Relaxed structures: RuIn3

In RuIn3, a fraction x of the In atoms was replaced by Al. Every composition used one cell of 16 atoms with 12 of these sites, and the atoms and the lattice relaxed.

RuIn3 (P42/mnm), relaxed in r2SCAN+D3(BJ)-ATM:
{"group": "P4_2/mnm", "cell": {"a": 7.003, "c": 7.261}, "sites": [["In", "4c", 0, 0.5, 0], ["In", "8j", 0.1552, 0.8448, 0.2632], ["Ru", "4g", 0.1557, 0.1557, 0.5]]}

Ru4Al3In9 (P1), relaxed in PBEsol:
16
Lattice="6.9374 -0.0258 -0.1648 -0.0258 6.9443 -0.0539 -0.171 -0.0561 6.8621" pbc="T T T"
In 2.467 1.003 -0.038
Al 5.816 2.371 0.028
In 6.827 -0.011 1.502
Ru 5.793 4.514 1.455
In 3.373 3.514 1.585
Ru 0.959 2.438 1.674
Al 0.991 4.544 3.178
In 5.813 2.408 3.289
In 4.43 5.824 3.327
In 2.294 1.039 3.467
Ru 2.27 5.77 4.997
In 3.384 3.403 5.099
In -0.125 6.883 5.121
Ru 4.459 0.988 5.163
Al 4.381 5.791 6.555
In 0.793 4.419 6.745

Ru4Al7In5 (Cm), relaxed in PBEsol:
{"group": "Cm", "cell": {"a": 9.773, "b": 9.694, "c": 6.375, "beta": 91.49}, "sites": [["Al", "2a", 0.1489, 0.5, 0.5071], ["Al", "2a", 0.16, 0.5, 0.9749], ["Al", "2a", 0.3525, 0, 0.5129], ["Al", "4b", 0.4968, 0.3518, 0.0112], ["Al", "4b", 0.4982, 0.3515, 0.4913], ["In", "2a", 0.3612, 0, 0.0145], ["In", "4b", 0.239, 0.2541, 0.2488], ["In", "4b", 0.253, 0.2466, 0.7426], ["Ru", "2a", 0.1469, 0, 0.2623], ["Ru", "2a", 0.3451, 0.5, 0.2502], ["Ru", "4b", 0.0057, 0.3442, 0.7452]]}

Ru4Al7In5 (Cm), relaxed in r2SCAN+D3(BJ)-ATM:
{"group": "Cm", "cell": {"a": 9.782, "b": 9.699, "c": 6.378, "beta": 91.55}, "sites": [["Al", "2a", 0.1483, 0.5, 0.509], ["Al", "2a", 0.1598, 0.5, 0.9744], ["Al", "2a", 0.3537, 0, 0.5141], ["Al", "4b", 0.4965, 0.3526, 0.0129], ["Al", "4b", 0.4983, 0.3521, 0.491], ["In", "2a", 0.3616, 0, 0.0144], ["In", "4b", 0.238, 0.2547, 0.2468], ["In", "4b", 0.2535, 0.2469, 0.74], ["Ru", "2a", 0.1478, 0, 0.2637], ["Ru", "2a", 0.3442, 0.5, 0.2511], ["Ru", "4b", 0.006, 0.343, 0.7459]]}

Ru4Al9In3 (P2/m), relaxed in PBEsol:
{"group": "P2/m", "cell": {"a": 6.734, "b": 6.307, "c": 6.824, "beta": 91.22}, "sites": [["Al", "1h", 0.5, 0.5, 0.5], ["Al", "4o", 0.1528, 0.2627, 0.6503], ["Al", "4o", 0.3574, 0.244, 0.153], ["In", "1a", 0, 0, 0], ["In", "1b", 0, 0.5, 0], ["In", "1g", 0.5, 0, 0.5], ["Ru", "2m", 0.3454, 0, 0.8478], ["Ru", "2n", 0.1638, 0.5, 0.354]]}

RuAl3 (P42/mnm), relaxed in r2SCAN+D3(BJ)-ATM:
{"group": "P4_2/mnm", "cell": {"a": 6.48, "c": 6.513}, "sites": [["Al", "4c", 0, 0.5, 0], ["Al", "8j", 0.1553, 0.8447, 0.265], ["Ru", "4g", 0.1577, 0.1577, 0.5]]}
